Computed properties of Ta2WNb (F-43m)

Ta2WNb was modelled from Ta2WMo (F-43m) by replacing Mo by Nb.

We optimised the atoms and lattice with plane-wave r2SCAN in VASP, keeping the symmetry. For comparison we relaxed it with PBEsol (VASP).

Computing times, on virtual CPUs of a shared Intel Xeon server
Method | k-points | One run
r2SCAN (VASP) | 10×10×10 | 1.8 min on 1 CPU
PBEsol (VASP) | 10×10×10 | 30 s on 1 CPU
TPSS (VASP) | 10×10×10 | 79 s on 1 CPU
TM (VASP) | 10×10×10 | 78 s on 1 CPU
HSEsol (VASP) | 8×8×8 | 8.3 min on 8 CPUs
One run is the wall time to compute the 4-atom cell from scratch, at fixed geometry with those k-points, plus any analysis of its bands, orbitals and charges, which differs between methods. HSEsol (VASP) takes its exact exchange from every second k-point along each axis.

The thermal expansion is from quasi-harmonic theory to first order, for the perfect crystal. Against 74 measured crystals, r2SCAN's mean coefficient was typically 10% off, and one time in ten 30% or more. PBEsol's was no worse, at 9% and 21%. The phonons were computed in supercells, with k-meshes of their own and a smearing of 0.3 eV. The learned potential's expansion is only a rough guide: typically 10% off PBEsol's, and at times a third or more. A metal's electrons add a small part, which the learned potential leaves out. The heat capacity is that of harmonic phonons and any free electrons at the static lattice, with the work of expansion. Against 65 measured crystals, the heat capacity in r2SCAN or PBEsol was typically 1.5% off, and one time in ten 5% or more.

{"space_group": "F-43m (No. 216)", "abc_angstrom": [6.531, 6.531, 6.531], "angles": [90, 90, 90], "sites": [["Nb", "4d", 0.25, 0.25, 0.75], ["Ta", "4a", 0, 0, 0], ["Ta", "4c", 0.25, 0.25, 0.25], ["W", "4b", 0, 0, 0.5]]}

Property | r2SCAN | PBEsol
Formation energy (eV/atom) | −0.021 | −0.030
Volume per atom (Å³) | 17.41 | 17.00
Mean linear thermal expansion coefficient at 300 K (10⁻⁶/K) | 6.12 | 6.04
Heat capacity at constant pressure at 300 K (J/(K·mol of atoms)) | 24.9 | 24.8

It has no band gap in r2SCAN, and the states at the Fermi level are mainly Ta d and Nb d. It has none in HSEsol either. The machine-learned potential PET-OMAD-S disagrees on the mean linear thermal expansion coefficient at 300 K, giving 7.73 × 10⁻⁶/K.

At 0 K, r2SCAN finds no imaginary vibration at the zone centre.